Relaxed structures: Mg2GeO4

A uniaxial stress strained Mg2GeO4 along [001]. Positive strain is tensile. The atoms and the rest of the lattice relaxed, so that the only stress is the imposed one.

Mg2GeO4 (Fd-3m), relaxed in BLYP (our DFT code):
{"group": "Fd-3m", "origin": 2, "cell": {"a": 8.401}, "sites": [["Ge", "8a", 0.125, 0.125, 0.125], ["Mg", "16d", 0, 0, 0.5], ["O", "32e", 0.0001, 0.0001, 0.7499]]}

Mg2GeO4 (Fd-3m), relaxed in vdW-DF2 (VASP):
{"group": "Fd-3m", "origin": 2, "cell": {"a": 8.433}, "sites": [["Ge", "8b", 0.125, 0.125, 0.625], ["Mg", "16c", 0, 0, 0], ["O", "32e", 0.0011, 0.0011, 0.2489]]}

Mg2GeO4 (Fd-3m), -3% uniaxial strain along [001], relaxed in HSE06 (our DFT code):
{"group": "I4_1/amd", "origin": 2, "cell": {"a": 5.885, "c": 8.0}, "sites": [["Ge", "4b", 0, 0.25, 0.375], ["Mg", "8c", 0, 0, 0], ["O", "16h", 0, 0.0016, 0.7472]]}

Mg2GeO4 (Fd-3m), -3% uniaxial strain along [001], relaxed in PBEsol (VASP):
{"group": "I4_1/amd", "origin": 2, "cell": {"a": 5.896, "c": 8.013}, "sites": [["Ge", "4b", 0, 0.25, 0.375], ["Mg", "8c", 0, 0, 0], ["O", "16h", 0, 0.0032, 0.7472]]}

Mg2GeO4 (Fd-3m), -3% uniaxial strain along [001], relaxed in r2SCAN (our DFT code):
{"group": "I4_1/amd", "origin": 2, "cell": {"a": 5.885, "c": 8.001}, "sites": [["Ge", "4b", 0, 0.25, 0.375], ["Mg", "8c", 0, 0, 0], ["O", "16h", 0, 0.0022, 0.7472]]}

Mg2GeO4 (Fd-3m), -3% uniaxial strain along [001], relaxed in BLYP (our DFT code):
{"group": "I4_1/amd", "origin": 2, "cell": {"a": 5.995, "c": 8.149}, "sites": [["Ge", "4b", 0, 0.25, 0.375], ["Mg", "8c", 0, 0, 0], ["O", "16h", 0, 0.0023, 0.7481]]}

Mg2GeO4 (Fd-3m), -3% uniaxial strain along [001], relaxed in vdW-DF2 (VASP):
{"group": "I4_1/amd", "origin": 2, "cell": {"a": 6.017, "c": 8.18}, "sites": [["Ge", "4b", 0, 0.25, 0.375], ["Mg", "8c", 0, 0, 0], ["O", "16h", 0, 0.0048, 0.7488]]}

Mg2GeO4 (Fd-3m), -3% uniaxial strain along [001], relaxed in HISS (our DFT code):
{"group": "I4_1/amd", "origin": 2, "cell": {"a": 5.858, "c": 7.963}, "sites": [["Ge", "4b", 0, 0.25, 0.375], ["Mg", "8c", 0, 0, 0], ["O", "16h", 0, 0.0008, 0.7469]]}

Mg2GeO4 (Fd-3m), -1.5% uniaxial strain along [001], relaxed in HSE06 (our DFT code):
{"group": "I4_1/amd", "origin": 2, "cell": {"a": 5.858, "c": 8.124}, "sites": [["Ge", "4b", 0, 0.25, 0.375], ["Mg", "8c", 0, 0, 0], ["O", "16h", 0, 0.0002, 0.7485]]}

Mg2GeO4 (Fd-3m), -1.5% uniaxial strain along [001], relaxed in PBEsol (VASP):
{"group": "I4_1/amd", "origin": 2, "cell": {"a": 5.868, "c": 8.137}, "sites": [["Ge", "4b", 0, 0.25, 0.375], ["Mg", "8c", 0, 0, 0], ["O", "16h", 0, 0.0016, 0.7488]]}

Mg2GeO4 (Fd-3m), -1.5% uniaxial strain along [001], relaxed in r2SCAN (our DFT code):
{"group": "I4_1/amd", "origin": 2, "cell": {"a": 5.858, "c": 8.124}, "sites": [["Ge", "4b", 0, 0.25, 0.375], ["Mg", "8c", 0, 0, 0], ["O", "16h", 0, 0.0007, 0.7487]]}

Mg2GeO4 (Fd-3m), -1.5% uniaxial strain along [001], relaxed in BLYP (our DFT code):
{"group": "I4_1/amd", "origin": 2, "cell": {"a": 5.967, "c": 8.275}, "sites": [["Ge", "4b", 0, 0.25, 0.375], ["Mg", "8c", 0, 0, 0], ["O", "16h", 0, 0.0011, 0.7493]]}

Mg2GeO4 (Fd-3m), -1.5% uniaxial strain along [001], relaxed in vdW-DF2 (VASP):
{"group": "I4_1/amd", "origin": 2, "cell": {"a": 5.989, "c": 8.307}, "sites": [["Ge", "4b", 0, 0.25, 0.375], ["Mg", "8c", 0, 0, 0], ["O", "16h", 0, 0.0034, 0.7501]]}

Mg2GeO4 (Fd-3m), -1.5% uniaxial strain along [001], relaxed in HISS (our DFT code):
{"group": "I4_1/amd", "origin": 2, "cell": {"a": 5.83, "c": 8.086}, "sites": [["Ge", "4b", 0, 0.25, 0.375], ["Mg", "8c", 0, 0, 0], ["O", "16h", 0, 0.0006, 0.2518]]}

Mg2GeO4 (Fd-3m), +1.5% uniaxial strain along [001], relaxed in HSE06 (our DFT code):
{"group": "I4_1/amd", "origin": 2, "cell": {"a": 5.807, "c": 8.371}, "sites": [["Ge", "4b", 0, 0.25, 0.375], ["Mg", "8c", 0, 0, 0], ["O", "16h", 0, 0.0019, 0.2498]]}

Mg2GeO4 (Fd-3m), +1.5% uniaxial strain along [001], relaxed in PBEsol (VASP):
{"group": "I4_1/amd", "origin": 2, "cell": {"a": 5.817, "c": 8.384}, "sites": [["Ge", "4b", 0, 0.25, 0.375], ["Mg", "8c", 0, 0, 0], ["O", "16h", 0, 0.001, 0.249]]}

Mg2GeO4 (Fd-3m), +1.5% uniaxial strain along [001], relaxed in r2SCAN (our DFT code):
{"group": "I4_1/amd", "origin": 2, "cell": {"a": 5.808, "c": 8.372}, "sites": [["Ge", "4b", 0, 0.25, 0.375], ["Mg", "8c", 0, 0, 0], ["O", "16h", 0, 0.0016, 0.2495]]}

Mg2GeO4 (Fd-3m), +1.5% uniaxial strain along [001], relaxed in BLYP (our DFT code):
{"group": "I4_1/amd", "origin": 2, "cell": {"a": 5.916, "c": 8.527}, "sites": [["Ge", "4b", 0, 0.25, 0.375], ["Mg", "8c", 0, 0, 0], ["O", "16h", 0, 0.0006, 0.2494]]}

Mg2GeO4 (Fd-3m), +1.5% uniaxial strain along [001], relaxed in vdW-DF2 (VASP):
{"group": "I4_1/amd", "origin": 2, "cell": {"a": 5.939, "c": 8.56}, "sites": [["Ge", "4b", 0, 0.25, 0.375], ["Mg", "8c", 0, 0, 0], ["O", "16h", 0, 0.0014, 0.7518]]}

Mg2GeO4 (Fd-3m), +1.5% uniaxial strain along [001], relaxed in HISS (our DFT code):
{"group": "I4_1/amd", "origin": 2, "cell": {"a": 5.781, "c": 8.332}, "sites": [["Ge", "4b", 0, 0.25, 0.375], ["Mg", "8c", 0, 0, 0], ["O", "16h", 0, 0.0027, 0.2503]]}

Mg2GeO4 (Fd-3m), +3% uniaxial strain along [001], relaxed in HSE06 (our DFT code):
{"group": "I4_1/amd", "origin": 2, "cell": {"a": 5.785, "c": 8.495}, "sites": [["Ge", "4b", 0, 0.25, 0.375], ["Mg", "8c", 0, 0, 0], ["O", "16h", 0, 0.0027, 0.2495]]}

Mg2GeO4 (Fd-3m), +3% uniaxial strain along [001], relaxed in PBEsol (VASP):
{"group": "I4_1/amd", "origin": 2, "cell": {"a": 5.794, "c": 8.508}, "sites": [["Ge", "4b", 0, 0.25, 0.375], ["Mg", "8c", 0, 0, 0], ["O", "16h", 0, 0.002, 0.2485]]}

Mg2GeO4 (Fd-3m), +3% uniaxial strain along [001], relaxed in r2SCAN (our DFT code):
{"group": "I4_1/amd", "origin": 2, "cell": {"a": 5.786, "c": 8.495}, "sites": [["Ge", "4b", 0, 0.25, 0.375], ["Mg", "8c", 0, 0, 0], ["O", "16h", 0, 0.0025, 0.2491]]}

Mg2GeO4 (Fd-3m), +3% uniaxial strain along [001], relaxed in BLYP (our DFT code):
{"group": "I4_1/amd", "origin": 2, "cell": {"a": 5.893, "c": 8.653}, "sites": [["Ge", "4b", 0, 0.25, 0.375], ["Mg", "8c", 0, 0, 0], ["O", "16h", 0, 0.0012, 0.2493]]}

Mg2GeO4 (Fd-3m), +3% uniaxial strain along [001], relaxed in vdW-DF2 (VASP):
{"group": "I4_1/amd", "origin": 2, "cell": {"a": 5.916, "c": 8.686}, "sites": [["Ge", "4b", 0, 0.25, 0.375], ["Mg", "8c", 0, 0, 0], ["O", "16h", 0, 0.0006, 0.7522]]}

Mg2GeO4 (Fd-3m), +3% uniaxial strain along [001], relaxed in HISS (our DFT code):
{"group": "I4_1/amd", "origin": 2, "cell": {"a": 5.759, "c": 8.456}, "sites": [["Ge", "4b", 0, 0.25, 0.375], ["Mg", "8c", 0, 0, 0], ["O", "16h", 0, 0.0034, 0.25]]}

Mg2GeO4 (Fd-3m), +3% uniaxial strain along [001], other dimensions held, relaxed in HSE06 (our DFT code):
{"group": "I4_1/amd", "origin": 2, "cell": {"a": 5.832, "c": 8.495}, "sites": [["Ge", "4b", 0, 0.25, 0.375], ["Mg", "8c", 0, 0, 0], ["O", "16h", 0, 0.0027, 0.2502]]}

Mg2GeO4 (Fd-3m), +3% uniaxial strain along [001], other dimensions held, relaxed in PBEsol (VASP):
{"group": "I4_1/amd", "origin": 2, "cell": {"a": 5.841, "c": 8.508}, "sites": [["Ge", "4b", 0, 0.25, 0.375], ["Mg", "8c", 0, 0, 0], ["O", "16h", 0, 0.0018, 0.2492]]}

Mg2GeO4 (Fd-3m), +3% uniaxial strain along [001], other dimensions held, relaxed in r2SCAN (our DFT code):
{"group": "I4_1/amd", "origin": 2, "cell": {"a": 5.832, "c": 8.495}, "sites": [["Ge", "4b", 0, 0.25, 0.375], ["Mg", "8c", 0, 0, 0], ["O", "16h", 0, 0.0024, 0.2498]]}

Mg2GeO4 (Fd-3m), +3% uniaxial strain along [001], other dimensions held, relaxed in BLYP (our DFT code):
{"group": "I4_1/amd", "origin": 2, "cell": {"a": 5.941, "c": 8.653}, "sites": [["Ge", "4b", 0, 0.25, 0.375], ["Mg", "8c", 0, 0, 0], ["O", "16h", 0, 0.0011, 0.2498]]}

Mg2GeO4 (Fd-3m), +3% uniaxial strain along [001], other dimensions held, relaxed in vdW-DF2 (VASP):
{"group": "I4_1/amd", "origin": 2, "cell": {"a": 5.963, "c": 8.686}, "sites": [["Ge", "4b", 0, 0.25, 0.375], ["Mg", "8c", 0, 0, 0], ["O", "16h", 0, 0.0008, 0.7517]]}

Mg2GeO4 (Fd-3m), +3% uniaxial strain along [001], other dimensions held, relaxed in HISS (our DFT code):
{"group": "I4_1/amd", "origin": 2, "cell": {"a": 5.805, "c": 8.456}, "sites": [["Ge", "4b", 0, 0.25, 0.375], ["Mg", "8c", 0, 0, 0], ["O", "16h", 0, 0.0035, 0.2506]]}
